Nb4Ir5 (I4/mmm)

Nb4Ir5 was modelled from Ta4Ir5 (I4/mmm) by replacing Ta by Nb.

Our DFT code relaxed the cell in r2SCAN, with our DFT code's soft PAW datasets, plane waves to 500 eV, Gaussian smearing of 0.1 eV. A copy was also relaxed with the hybrid HSE06 (our DFT code), PBEsol (our DFT code) and the machine-learned potential MACE-MPA-0.

Computing times, on virtual CPUs of a shared AMD EPYC server
Method | k-points | One run
r2SCAN (our DFT code) | 9×9×9 | 78 s on 1 CPU
r2SCAN (VASP) | 9×9×9 | not given
PBEsol (our DFT code) | 9×9×9 | 58 s on 1 CPU
TM (VASP) | 9×9×9 | not given
r2SCAN+SOC (our DFT code) | 9×9×9 | 2.8 min on 2 CPUs
HSE06 (our DFT code) | 9×9×9 | 63 s on 16 CPUs
MACE-MPA-0 | n/a | under 1 s on 1 CPU
PBEsol+DMFT (w2dynamics) | 10×10×10 | not given
One run is the wall time to compute the 9-atom cell from scratch, at fixed geometry with those k-points, plus any analysis of its bands, orbitals and charges, which differs between methods. DMFT's k-points and times are for primitive cells, which can have fewer atoms, and one run covers its bands and all the iterations of its loop.

HSE06 tends to make a metal's bands too wide and its moments too large, so a GGA is often nearer to measurement. The density of states is a broadened average over interpolated bands, and can be 20% or more from the value at the Fermi level itself. A review of the runs doubts the formation energy and density of states from r2SCAN (our DFT code), r2SCAN+SOC (our DFT code) and HSE06 (our DFT code), as the cell's symmetry or starting geometry may have kept it from a lower structure.

The crystal is tetragonal, I4/mmm (No. 139), with a = 8.542 Å, c = 3.906 Å. Its sites are Nb 8i (0, 0.314, 0); Ir 2a (0, 0, 0), 8h (0.335, 0.335, 0).

At 0 K, MACE-MPA-0 finds no imaginary vibration in a supercell of 72 atoms.

Property | r2SCAN | HSE06 | PBEsol | MACE-MPA-0
Formation energy (eV/atom) | −0.553 | −0.641 | −0.491 | −0.465
Volume per atom (Å³) | 15.83 | 15.62 | 15.56 | 16.07
Bulk modulus (GPa) | n/a | n/a | n/a | 272
Density of states within 0.4 eV of E_F (states/eV per atom) | 0.69 | 0.54 | 0.72 | n/a

It has no band gap in r2SCAN, and the states at the Fermi level are mainly Nb d and Ir d. It has none in HSE06 either. Dynamical mean-field theory (PBEsol+DMFT in w2dynamics; U = 3 eV and J = 0.48 eV on Nb d) describes the paramagnet at 600 K. Such results depend on U and J. The paramagnet is a Fermi liquid. It has a mass enhancement of 1.1 and no large unscreened d moment.